Relaxed structures: Co4Si

In Co4Si, a fraction x of the Si atoms was replaced by Ge. Every composition used one cell of 10 atoms with 2 of these sites, and the atoms and the lattice relaxed.

Co8SiGe (P4/m), spin-polarized, relaxed in PBEsol:
{"group": "P4/m", "cell": {"a": 5.48, "c": 3.506}, "sites": [["Co", "4j", 0.1996, 0.5966, 0], ["Co", "4k", 0.1042, 0.3076, 0.5], ["Ge", "1a", 0, 0, 0], ["Si", "1d", 0.5, 0.5, 0.5]]}

Co8SiGe (P4/m), spin-polarized, relaxed in HSE06:
{"group": "P4/m", "cell": {"a": 5.591, "c": 3.75}, "sites": [["Co", "4j", 0.1998, 0.6055, 0], ["Co", "4k", 0.1149, 0.3062, 0.5], ["Ge", "1a", 0, 0, 0], ["Si", "1d", 0.5, 0.5, 0.5]]}

Co4Ge (I4/m), spin-polarized, relaxed in r2SCAN:
{"group": "I4/m", "cell": {"a": 5.607, "c": 3.625}, "sites": [["Co", "8h", 0.1003, 0.6944, 0.5], ["Ge", "2a", 0, 0, 0]]}

Co4Ge (I4/m), spin-polarized, relaxed in PBEsol:
{"group": "I4/m", "cell": {"a": 5.524, "c": 3.525}, "sites": [["Co", "8h", 0.0993, 0.6949, 0.5], ["Ge", "2a", 0, 0, 0]]}

Co4Ge (I4/m), spin-polarized, relaxed in HSE06:
{"group": "I4/m", "cell": {"a": 5.647, "c": 3.771}, "sites": [["Co", "8h", 0.1089, 0.696, 0.5], ["Ge", "2a", 0, 0, 0]]}
